Relaxed structures: BaScAuS3

One point defect at a time was put into BaScAuS3: S vacancy (3-fold site); Au-on-S antisite (3-fold site); S interstitial. The perfect cell has 36 atoms. Its lattice was held, and the atoms relaxed.

A neutral S vacancy (3-fold site) in BaScAuS3 (Cmcm), 36-atom cell, relaxed in PBEsol:
35
Lattice="5.9061 6.7167 0 -5.9061 6.7167 0 0 0 9.8852" pbc="T T T"
Sc -5.847 6.717 0.028
Sc -2.028 6.717 0.028
Sc 1.969 6.717 0.048
S -0.033 8.476 0.433
S 3.971 8.476 0.433
S -3.937 8.472 0.497
Ba 1.969 10.179 2.237
Ba 0.029 3.438 2.537
S 1.969 5.814 2.541
Ba -1.998 10.154 2.537
S -1.951 5.739 2.592
Au -3.937 7.216 2.601
Au -0.05 7.321 2.551
Au 3.988 7.321 2.551
S -0.018 12.455 2.592
S -3.937 8.516 4.638
S 0.052 8.592 4.611
S 3.886 8.592 4.611
Sc -0.151 0.174 5.035
Sc 1.969 6.752 5.017
Sc -1.818 6.891 5.035
Au -3.937 4.955 5.321
S 0.038 5.023 5.403
S 3.899 5.023 5.403
S 0.145 0.901 7.464
Ba -1.923 3.301 7.547
Ba 1.969 3.35 7.488
Au -0.095 6.24 7.503
Au 4.032 6.24 7.503
S -2.113 7.618 7.464
S 1.969 7.716 7.483
Ba -0.046 10.018 7.547
S -3.937 5.062 9.364
S 0.031 4.974 9.568
S 3.906 4.974 9.568

A neutral Au-on-S antisite (3-fold site) in BaScAuS3 (Cmcm), 36-atom cell, relaxed in PBEsol:
36
Lattice="5.9061 6.7167 0 -5.9061 6.7167 0 0 0 9.8852" pbc="T T T"
Sc -5.892 6.7 0.038
Sc -1.983 6.7 0.038
Sc 1.969 6.679 0
S -0.039 8.435 0.384
S 3.976 8.435 0.384
S -3.937 8.421 0.48
Ba 1.969 10.008 2.121
Ba 0.031 3.408 2.493
S -1.986 5.665 2.544
S 1.969 5.799 2.493
Au -0.123 7.25 2.495
Au 4.06 7.25 2.495
Ba -1.999 10.125 2.493
S 0.018 12.382 2.544
Au -3.937 7.179 2.622
S 0.065 8.543 4.543
S 3.872 8.543 4.543
S -3.937 8.575 4.575
Sc -0.108 0.129 4.991
Au -3.937 4.672 4.966
Sc 1.969 6.724 4.973
Sc -1.86 6.845 4.991
S -0.002 5 5.36
S 3.94 5 5.36
Au -3.937 6.197 7.135
Ba -1.943 3.347 7.449
S 1.969 7.754 7.441
Ba -0.026 10.064 7.449
S 0.004 0.976 7.461
Ba 1.969 3.308 7.486
Au 0.048 6.198 7.455
Au 3.89 6.198 7.455
S -1.973 7.693 7.461
S -3.937 5.003 9.355
S -0.002 4.938 9.517
S 3.939 4.938 9.517

A neutral Au-on-S antisite (3-fold site) in BaScAuS3 (Cmcm), 36-atom cell, relaxed in r2SCAN:
36
Lattice="5.9835 6.8251 0 -5.9835 6.8251 0 0 0 10.0877" pbc="T T T"
Sc -5.965 6.842 0.024
Sc -2.012 6.842 0.024
Sc 1.994 6.776 0.014
S -0.009 8.539 0.329
S 3.998 8.539 0.329
S -3.989 8.537 0.555
Ba 1.994 10.409 1.995
S -1.916 5.905 2.497
S -0.079 12.73 2.497
Ba 0.03 3.49 2.611
S 1.994 5.923 2.552
Au 0.087 7.707 2.56
Au 3.902 7.707 2.56
Ba -2.025 10.315 2.611
Au -3.989 7.16 2.865
S -3.989 8.749 4.67
S 0.007 8.592 4.752
S 3.982 8.592 4.752
Au -3.989 4.659 5.023
Sc -0.051 0.078 5.1
Sc 1.994 6.84 5.068
Sc -1.943 6.903 5.1
S -0.05 5.118 5.418
S 4.039 5.118 5.418
Au -3.989 6.292 7.129
S -0.057 0.905 7.619
Ba -1.98 3.385 7.58
Au 0.218 6.014 7.609
Au 3.771 6.014 7.609
S -1.937 7.73 7.619
S 1.994 7.813 7.595
Ba -0.014 10.21 7.58
Ba 1.994 3.153 7.74
S -3.989 5.181 9.489
S -0.025 5.056 9.777
S 4.014 5.056 9.777

A neutral S interstitial in BaScAuS3 (Cmcm), 36-atom cell, relaxed in PBEsol:
37
Lattice="5.9061 6.7167 0 -5.9061 6.7167 0 0 0 9.8852" pbc="T T T"
Sc -1.893 6.75 0.005
S -3.843 8.482 0.425
S 0.069 8.472 0.434
S 4.036 8.476 0.408
S 1.981 5.751 2.188
Ba 0.046 3.423 2.423
S -1.981 5.726 2.401
Au -4.076 7.219 2.448
Ba 1.985 10.131 2.425
S -0.032 12.408 2.424
Au 3.821 7.242 2.513
Ba -1.973 10.095 2.515
Au -0.04 7.151 2.59
S -3.853 8.377 4.532
S 0.108 8.519 4.542
S 4.155 8.518 4.506
Sc -5.774 6.666 4.904
Sc -2.006 6.761 4.914
Sc 2.162 6.996 4.883
S 1.536 4.624 5.042
S -3.795 4.915 5.348
S 4.277 4.911 5.336
S -0.537 4.68 5.428
S 1.844 7.575 7.324
S -0.029 0.991 7.409
Au -4.093 6.141 7.399
Au -0.366 6.099 7.395
Au 3.806 6.159 7.352
S -2.054 7.779 7.387
Ba 0 10.023 7.444
Ba -2.079 3.19 7.606
Ba 1.944 3.324 7.67
S -3.858 4.983 9.5
S 0.066 5.003 9.488
S 4.06 4.985 9.467
Sc 2.065 6.77 9.827
Sc -5.83 6.706 9.852

A neutral S interstitial in BaScAuS3 (Cmcm), 36-atom cell, relaxed in r2SCAN:
37
Lattice="5.9835 6.8251 0 -5.9835 6.8251 0 0 0 10.0877" pbc="T T T"
Sc -1.872 6.844 0.082
S -3.803 8.593 0.392
S 0.136 8.57 0.4
S 4.143 8.535 0.47
S 1.956 5.805 2.162
S -2.018 5.842 2.43
Au -4.255 7.449 2.449
Ba 0.01 3.491 2.463
Ba -2.005 10.326 2.512
Ba 1.99 10.302 2.493
S -0.033 12.65 2.486
Au -0.224 7.452 2.568
Au 3.629 7.378 2.664
S -3.861 8.538 4.562
S 4.28 8.638 4.579
S 0.223 8.504 4.665
Sc -5.781 6.797 4.99
Sc -1.995 6.938 5.021
Sc 2.339 7.058 5.148
S 1.374 4.763 5.153
S -3.847 5.065 5.408
S 4.321 5.091 5.431
S -0.66 4.808 5.554
S -2.081 7.935 7.414
Au -4.189 6.105 7.547
Au 3.839 6.173 7.544
S 1.924 7.692 7.545
Ba 0.011 10.152 7.518
S 0.02 0.973 7.568
Au -0.588 6.135 7.683
Ba -2.072 3.186 7.837
Ba 1.98 3.365 7.771
S -3.856 5.094 9.701
S 0.143 5.057 9.65
S 4.207 5.053 9.652
Sc -5.844 6.8 10.043
Sc 2.176 6.836 10.043
